Relaxed structures: NbMo2Ru3

Superlattices of NbMo2Ru3 and NbMo2Co3 were built with (10-10) interfaces. Each has n planes of Ru and then n of Co, and n was varied. Each stands free: its atoms and lattice relaxed, so the two kinds of layer share one in-plane lattice. The two pure crystals are given unstrained, in the same structure.

NbMo2Ru3 (P-6m2), relaxed in PBEsol (VASP):
{"group": "P-6m2", "cell": {"a": 2.762, "c": 13.299}, "sites": [["Mo", "2i", "2/3", "1/3", 0.3349], ["Nb", "1e", "2/3", "1/3", 0], ["Ru", "1d", "1/3", "2/3", 0.5], ["Ru", "2h", "1/3", "2/3", 0.1748]]}

Nb2Mo4Co3Ru3 (Pmm2), 2 + 2 superlattice, spin-polarized, relaxed in PBEsol (VASP):
{"group": "Pmm2", "cell": {"a": 2.761, "b": 12.993, "c": 9.293}, "sites": [["Co", "1b", 0, 0.5, 0.3306], ["Co", "1d", 0.5, 0.5, 0.0901], ["Co", "2g", 0, 0.1748, 0.331], ["Co", "2h", 0.5, 0.1749, 0.0928], ["Mo", "2g", 0, 0.3344, 0.6661], ["Mo", "2g", 0, 0.3362, 0.1648], ["Mo", "2h", 0.5, 0.3352, 0.9213], ["Mo", "2h", 0.5, 0.3353, 0.4096], ["Nb", "1a", 0, 0, 0.1637], ["Nb", "1a", 0, 0, 0.6643], ["Nb", "1c", 0.5, 0, 0.4078], ["Nb", "1c", 0.5, 0, 0.9198], ["Ru", "1b", 0, 0.5, 0.8371], ["Ru", "1d", 0.5, 0.5, 0.5785], ["Ru", "2g", 0, 0.1735, 0.8399], ["Ru", "2h", 0.5, 0.1735, 0.5786]]}
